Relaxed structures: TiWAl

In TiWAl, every Al atom was replaced by Si, Cu or Ge. Each began in the structure of TiWAl, and the atoms and the lattice relaxed within its symmetry.

TiWAl (I4mm), relaxed in optB88-vdW (VASP):
{"group": "I4mm", "cell": {"a": 3.307, "c": 8.726}, "sites": [["Al", "2a", 0, 0, 0.3367], ["Ti", "2a", 0, 0, 0.6589], ["W", "2a", 0, 0, 0.0044]]}

TiWAl (I4mm), relaxed in MS0 (VASP):
{"group": "I4mm", "cell": {"a": 3.291, "c": 8.715}, "sites": [["Al", "2a", 0, 0, 0.3373], ["Ti", "2a", 0, 0, 0.6589], ["W", "2a", 0, 0, 0.0038]]}

TiWAl (I4mm), relaxed in HSE06 (our DFT code):
{"group": "I4mm", "cell": {"a": 3.283, "c": 8.765}, "sites": [["Al", "2a", 0, 0, 0.3372], ["Ti", "2a", 0, 0, 0.6575], ["W", "2a", 0, 0, 0.0053]]}

TiWAl (I4mm), relaxed in vdW-DF2 (SIESTA):
{"group": "I4mm", "cell": {"a": 3.372, "c": 8.916}, "sites": [["Al", "2a", 0, 0, 0.3368], ["Ti", "2a", 0, 0, 0.6588], ["W", "2a", 0, 0, 0.0044]]}

TiWSi (I4mm), relaxed in PBEsol (our DFT code):
{"group": "I4mm", "cell": {"a": 3.248, "c": 8.321}, "sites": [["Si", "2a", 0, 0, 0.3385], ["Ti", "2a", 0, 0, 0.666], ["W", "2a", 0, 0, 0.9954]]}

TiWSi (I4mm), relaxed in optB88-vdW (VASP):
{"group": "I4mm", "cell": {"a": 3.285, "c": 8.368}, "sites": [["Si", "2a", 0, 0, 0.3386], ["Ti", "2a", 0, 0, 0.6658], ["W", "2a", 0, 0, 0.9956]]}

TiWSi (I4mm), relaxed in r2SCAN (our DFT code):
{"group": "I4mm", "cell": {"a": 3.267, "c": 8.357}, "sites": [["Si", "2a", 0, 0, 0.3398], ["Ti", "2a", 0, 0, 0.6664], ["W", "2a", 0, 0, 0.9939]]}

TiWSi (I4mm), relaxed in MS0 (VASP):
{"group": "I4mm", "cell": {"a": 3.259, "c": 8.352}, "sites": [["Si", "2a", 0, 0, 0.3398], ["Ti", "2a", 0, 0, 0.6659], ["W", "2a", 0, 0, 0.9943]]}

TiWSi (I4mm), relaxed in HSE06 (our DFT code):
{"group": "I4mm", "cell": {"a": 3.264, "c": 8.315}, "sites": [["Si", "2a", 0, 0, 0.3398], ["Ti", "2a", 0, 0, 0.6663], ["W", "2a", 0, 0, 0.9939]]}

TiWSi (I4mm), relaxed in vdW-DF2 (SIESTA):
{"group": "I4mm", "cell": {"a": 3.35, "c": 8.522}, "sites": [["Si", "2a", 0, 0, 0.3391], ["Ti", "2a", 0, 0, 0.666], ["W", "2a", 0, 0, 0.9949]]}

TiWCu (I4mm), unstable to distortion according to a learned potential, relaxed in PBEsol (our DFT code):
{"group": "I4mm", "cell": {"a": 3.185, "c": 8.487}, "sites": [["Cu", "2a", 0, 0, 0.3354], ["Ti", "2a", 0, 0, 0.6712], ["W", "2a", 0, 0, 0.9934]]}

TiWCu (I4mm), unstable to distortion according to a learned potential, relaxed in optB88-vdW (VASP):
{"group": "I4mm", "cell": {"a": 3.215, "c": 8.572}, "sites": [["Cu", "2a", 0, 0, 0.3353], ["Ti", "2a", 0, 0, 0.6705], ["W", "2a", 0, 0, 0.9943]]}

TiWCu (I4mm), unstable to distortion according to a learned potential, relaxed in r2SCAN (our DFT code):
{"group": "I4mm", "cell": {"a": 3.19, "c": 8.608}, "sites": [["Cu", "2a", 0, 0, 0.3356], ["Ti", "2a", 0, 0, 0.6713], ["W", "2a", 0, 0, 0.993]]}

TiWCu (I4mm), unstable to distortion according to a learned potential, relaxed in MS0 (VASP):
{"group": "I4mm", "cell": {"a": 3.175, "c": 8.587}, "sites": [["Cu", "2a", 0, 0, 0.3358], ["Ti", "2a", 0, 0, 0.672], ["W", "2a", 0, 0, 0.9922]]}

TiWCu (I4mm), unstable to distortion according to a learned potential, relaxed in HSE06 (our DFT code):
{"group": "I4mm", "cell": {"a": 3.169, "c": 8.742}, "sites": [["Cu", "2a", 0, 0, 0.3348], ["Ti", "2a", 0, 0, 0.6717], ["W", "2a", 0, 0, 0.9935]]}

TiWCu (I4mm), unstable to distortion according to a learned potential, relaxed in vdW-DF2 (SIESTA):
{"group": "I4mm", "cell": {"a": 3.27, "c": 8.862}, "sites": [["Cu", "2a", 0, 0, 0.3356], ["Ti", "2a", 0, 0, 0.6687], ["W", "2a", 0, 0, 0.9958]]}

TiWGe (I4mm), relaxed in optB88-vdW (VASP):
{"group": "I4mm", "cell": {"a": 3.341, "c": 8.454}, "sites": [["Ge", "2a", 0, 0, 0.3358], ["Ti", "2a", 0, 0, 0.6638], ["W", "2a", 0, 0, 0.0004]]}

TiWGe (I4mm), relaxed in r2SCAN (our DFT code):
{"group": "I4mm", "cell": {"a": 3.321, "c": 8.406}, "sites": [["Ge", "2a", 0, 0, 0.3369], ["Ti", "2a", 0, 0, 0.6653], ["W", "2a", 0, 0, 0.9977]]}

TiWGe (I4mm), relaxed in MS0 (VASP):
{"group": "I4mm", "cell": {"a": 3.303, "c": 8.394}, "sites": [["Ge", "2a", 0, 0, 0.3371], ["Ti", "2a", 0, 0, 0.665], ["W", "2a", 0, 0, 0.9979]]}

TiWGe (I4mm), relaxed in HSE06 (our DFT code):
{"group": "I4mm", "cell": {"a": 3.316, "c": 8.364}, "sites": [["Ge", "2a", 0, 0, 0.3371], ["Ti", "2a", 0, 0, 0.6654], ["W", "2a", 0, 0, 0.9975]]}

TiWGe (I4mm), relaxed in vdW-DF2 (SIESTA):
{"group": "I4mm", "cell": {"a": 3.417, "c": 8.628}, "sites": [["Ge", "2a", 0, 0, 0.3357], ["Ti", "2a", 0, 0, 0.6639], ["W", "2a", 0, 0, 0.0004]]}

TiWCu (I4mm), held on the lattice of TiWAl, relaxed in PBEsol (our DFT code):
{"group": "I4mm", "cell": {"a": 3.277, "c": 8.693}, "sites": [["Cu", "2a", 0, 0, 0.3386], ["Ti", "2a", 0, 0, 0.6686], ["W", "2a", 0, 0, 0.9928]]}

TiWCu (I4mm), held on the lattice of TiWAl, relaxed in optB88-vdW (VASP):
{"group": "I4mm", "cell": {"a": 3.307, "c": 8.726}, "sites": [["Cu", "2a", 0, 0, 0.338], ["Ti", "2a", 0, 0, 0.6678], ["W", "2a", 0, 0, 0.9942]]}

TiWCu (I4mm), held on the lattice of TiWAl, relaxed in r2SCAN (our DFT code):
{"group": "I4mm", "cell": {"a": 3.291, "c": 8.757}, "sites": [["Cu", "2a", 0, 0, 0.3388], ["Ti", "2a", 0, 0, 0.6688], ["W", "2a", 0, 0, 0.9923]]}

TiWCu (I4mm), held on the lattice of TiWAl, relaxed in MS0 (VASP):
{"group": "I4mm", "cell": {"a": 3.291, "c": 8.715}, "sites": [["Cu", "2a", 0, 0, 0.3398], ["Ti", "2a", 0, 0, 0.6692], ["W", "2a", 0, 0, 0.991]]}

TiWCu (I4mm), held on the lattice of TiWAl, relaxed in HSE06 (our DFT code):
{"group": "I4mm", "cell": {"a": 3.283, "c": 8.764}, "sites": [["Cu", "2a", 0, 0, 0.3376], ["Ti", "2a", 0, 0, 0.6689], ["W", "2a", 0, 0, 0.9935]]}

TiWCu (I4mm), held on the lattice of TiWAl, relaxed in vdW-DF2 (SIESTA):
{"group": "I4mm", "cell": {"a": 3.372, "c": 8.917}, "sites": [["Cu", "2a", 0, 0, 0.3378], ["Ti", "2a", 0, 0, 0.6655], ["W", "2a", 0, 0, 0.9967]]}
